Relaxed structures: CuCoP

In CuCoP, every Co atom was replaced by Fe, Ni or Rh. Each began in the structure of CuCoP, and the atoms and the lattice relaxed within its symmetry.

CuRhP (P-62m), held on the lattice of CuCoP, relaxed in PBE (VASP):
{"group": "P-62m", "cell": {"a": 6.284, "c": 3.021}, "sites": [["Cu", "3f", 0, 0.2785, 0], ["P", "1b", 0, 0, 0.5], ["P", "2c", "1/3", "2/3", 0], ["Rh", "3g", 0, 0.6174, 0.5]]}
